Computed properties of ZrNbN (P3m1)

ZrNbN was modelled from ZrWN (P3m1; itself made from Ta2N by substitution) by replacing W by Nb.

Method
Structure relaxed by PBEsol in our DFT code. Relaxed separately: the machine-learned potential MACE-MPA-0.

Computing times, on virtual CPUs of a shared Intel Xeon (Granite Rapids) server
Method | k-points | One run
PBEsol (our DFT code) | 14×14×8 | 28 s on 1 CPU
r2SCAN (our DFT code) | 14×14×8 | 56 s on 1 CPU
MACE-MPA-0 | n/a | under 1 s on 1 CPU
One run is the wall time to compute the 3-atom cell from scratch, at fixed geometry with those k-points, plus any analysis of its bands, orbitals and charges, which differs between methods.

The plasma energy is the unscreened one, from the bands' slopes on the Fermi surface, which was sampled on a fine grid of its own, and not on the k-mesh. It is not the plasmon's energy, which is shifted by transitions between bands. Among metals that have been measured, Drude fits to optical data mostly come within 10% of such values for simple and noble metals. They are up to about 40% lower for transition metals and their compounds, and lower still for strongly correlated ones. The mean over directions is a root mean square. The resistivity is only the part that phonons cause in a perfect, ordered crystal, by the Boltzmann equation with harmonic phonons and no thermal expansion. In tests, half of 39 compounds measured 1.2 to 2 times PBEsol's, in part from their defects. A third measured more, carbides often several times as much, and a few somewhat less. The mean over directions is the inverse of the mean conductivity, and is near a polycrystal's value.

Structure
The crystal is trigonal (P3m1). Its primitive cell in POSCAR format:
ZrNbN
1.0
3.1671 0 0
-1.5835 2.7428 0
0 0 5.03
N Zr Nb
1 1 1
Direct
0 0 0.9933
0.3333 0.6667 0.2503
0.6667 0.3333 0.7564

Stability
At 0 K, PBEsol finds no imaginary vibration in a supercell of 81 atoms.

Properties
Property | PBEsol | MACE-MPA-0
Formation energy (eV/atom) | −1.148 | −1.033
Volume per atom (Å³) | 14.56 | 14.77
Resistivity from phonons at 300 K (mean over directions), in μΩ cm | 32.9 | n/a
Drude plasma energy (mean over directions), in eV | 2.80 | n/a

It has no band gap in PBEsol, and the states at the Fermi level are mainly Nb d and Zr d. Local-orbital LDA in the program SIESTA disagrees on the formation energy, giving −1.439 eV/atom.